Relaxed structures: CrI2

Sheets with different numbers of (001) layers were taken from layered CrI2, stacked as in the bulk. Each sheet stands free in vacuum, and its atoms and in-plane lattice relaxed.

CrI2 (Cmc21), spin-polarized, relaxed in PBE+D3(BJ) (GPAW):
{"group": "Cmc2_1", "cell": {"a": 3.916, "b": 7.313, "c": 13.14}, "sites": [["Cr", "4a", 0, 0.1621, 0.1264], ["I", "4a", 0, 0.1989, 0.7506], ["I", "4a", 0, 0.4781, 0.502]]}

A sheet of CrI2 (Cmc21), 1 layer, spin-polarized, relaxed in PBE+D3(BJ) (GPAW):
3
Lattice="3.9065 0 0 -1.9533 3.6923 0 0 0 16.2651" pbc="T T F"
I 0 1.517 6.478
Cr 1.953 2.499 8.132
I 0 3.481 9.785

A sheet of CrI2 (Cmc21), 1 layer, spin-polarized, relaxed in LDA (SIESTA) (doubtful):
3
Lattice="3.9286 0 0 -1.9643 3.4041 0 0 0 16.2651" pbc="T T F"
I 0 1.169 6.515
Cr 1.964 2.304 8.132
I 1.964 0.035 9.748

A sheet of CrI2 (Cmc21), 2 layers, spin-polarized, relaxed in PBE+D3(BJ) (GPAW):
6
Lattice="3.9078 0 0 -1.9539 3.6803 0 0 0 22.8311" pbc="T T F"
I 0 1.5 6.451
Cr 1.954 2.486 8.103
I 0 3.493 9.743
I 1.954 2.18 13.086
Cr 0 1.187 14.728
I 1.954 0.195 16.379

A sheet of CrI2 (Cmc21), 2 layers, spin-polarized, relaxed in LDA (SIESTA) (doubtful):
6
Lattice="3.9429 0 0 -1.9715 3.4144 0 0 0 22.8311" pbc="T T F"
I 0 1.142 6.571
Cr 1.971 2.28 8.176
I 1.971 0.004 9.795
I 1.971 2.273 13.04
Cr 0 1.134 14.647
I 0 3.409 16.259

A sheet of CrI2 (Cmc21), 4 layers, spin-polarized, relaxed in PBE+D3(BJ) (GPAW):
12
Lattice="3.9107 0 0 -1.9553 3.6715 0 0 0 35.9633" pbc="T T F"
I 0 1.5 6.439
Cr 1.955 2.49 8.09
I 0 3.497 9.731
I 1.955 2.184 13.055
Cr 0 1.175 14.689
I 1.955 0.153 16.325
I 0 1.469 19.638
Cr 1.955 2.479 21.272
I 0 3.503 22.907
I 1.955 2.189 26.231
Cr 0 1.193 27.871
I 1.955 0.198 29.522

A sheet of CrI2 (Cmc21), 4 layers, spin-polarized, relaxed in LDA (SIESTA) (doubtful):
12
Lattice="3.9486 0 0 -1.9743 3.4199 0 0 0 35.9633" pbc="T T F"
I 0 1.145 6.71
Cr 1.974 2.285 8.313
I 1.974 0.005 9.93
I 1.974 2.28 13.155
Cr 0 1.143 14.757
I 1.974 0 16.371
I 0 1.139 19.597
Cr 1.974 2.28 21.195
I 0 3.419 22.813
I 1.974 2.276 26.037
Cr 0 1.133 27.641
I 0 3.414 29.251
